Relaxed structures: Zr3O

In Zr3O, every O atom was replaced by C, N or S. Each began in the structure of Zr3O, and the atoms and the lattice relaxed within its symmetry.

Zr3N (P6322), relaxed in PBE (Quantum ESPRESSO):
{"group": "P6_322", "cell": {"a": 5.662, "c": 5.275}, "sites": [["N", "2c", "1/3", "2/3", 0.25], ["Zr", "6g", 0, 0.3489, 0]]}

Zr3S (P6322), relaxed in PBE (Quantum ESPRESSO):
{"group": "P6_322", "cell": {"a": 5.911, "c": 5.754}, "sites": [["S", "2c", "1/3", "2/3", 0.25], ["Zr", "6g", 0, 0.3193, 0]]}

Zr3C (P6322), held on the lattice of Zr3O, relaxed in PBE (Quantum ESPRESSO):
{"group": "P6_322", "cell": {"a": 5.652, "c": 5.216}, "sites": [["C", "2c", "1/3", "2/3", 0.25], ["Zr", "6g", 0, 0.343, 0]]}
